Relaxed structures: GeBi2Te4

One point defect at a time was put into GeBi2Te4: Bi vacancy; Ge interstitial; Cu interstitial. The perfect cell has 28 atoms. Its lattice was held, and the atoms relaxed.

A neutral Bi vacancy in GeBi2Te4 (R-3m), 28-atom cell, relaxed in rVV10:
{"group": "R3m", "cell": {"a": 8.867, "c": 41.831}, "sites": [["Bi", "3a", 0, 0, 0.9223], ["Bi", "9b", 0.1686, 0.3371, 0.26], ["Bi", "9b", 0.1711, 0.3422, 0.4047], ["Ge", "3a", 0, 0, 0.4934], ["Ge", "9b", 0.1689, 0.3377, 0.8325], ["Te", "3a", 0, 0, 0.2093], ["Te", "3a", 0, 0, 0.3649], ["Te", "3a", 0, 0, 0.6384], ["Te", "3a", 0, 0, 0.7929], ["Te", "9b", 0.0018, 0.5009, 0.6349], ["Te", "9b", 0.1674, 0.3348, 0.5423], ["Te", "9b", 0.1675, 0.335, 0.1266], ["Te", "9b", 0.175, 0.35, 0.6999]]}

A neutral Ge interstitial in GeBi2Te4 (R-3m), 28-atom cell, relaxed in rVV10:
{"group": "R-3m", "cell": {"a": 8.867, "c": 41.831}, "sites": [["Bi", "6c", 0, 0, 0.0818], ["Bi", "18h", 0.0071, 0.5035, 0.0779], ["Ge", "3a", 0, 0, 0], ["Ge", "3b", 0, 0, 0.5], ["Ge", "9d", 0, 0.5, 0.5], ["Te", "6c", 0, 0, 0.2066], ["Te", "6c", 0, 0, 0.3673], ["Te", "18h", 0.0011, 0.5005, 0.206], ["Te", "18h", 0.0046, 0.5023, 0.3696]]}

A neutral Cu interstitial in GeBi2Te4 (R-3m), 28-atom cell, relaxed in rVV10:
29
Lattice="-8.8675 0 0 4.4337 -7.6795 0 -4.4337 -2.5598 13.9436" pbc="T T T"
Ge 0 -7.679 0.551
Te -0.001 -2.559 1.542
Te -2.273 -6.366 1.625
Te 2.272 -6.365 1.624
Te -4.433 -2.625 1.624
Bi 0.001 -5.098 3.68
Bi -6.67 -1.291 3.678
Bi -2.197 -1.291 3.678
Bi -4.433 -5.119 3.88
Te 0 -7.679 5.413
Te -4.433 -7.725 5.488
Te -6.69 -3.816 5.488
Te -2.177 -3.815 5.488
Te -6.674 -6.413 8.136
Te -2.193 -6.413 8.136
Te -4.433 -2.532 8.136
Te -8.868 -2.561 8.201
Bi -4.434 -5.119 9.841
Bi -6.678 -8.944 9.91
Bi -2.19 -8.944 9.909
Bi -8.867 -5.153 9.911
Te -4.433 -7.596 12.047
Te -11.157 -3.881 12.047
Te -6.578 -3.881 12.046
Te -8.868 -7.681 12.087
Cu -8.868 -2.56 12.11
Ge -6.651 -6.399 13.747
Ge -2.217 -6.403 13.749
Ge -4.432 -2.563 13.75
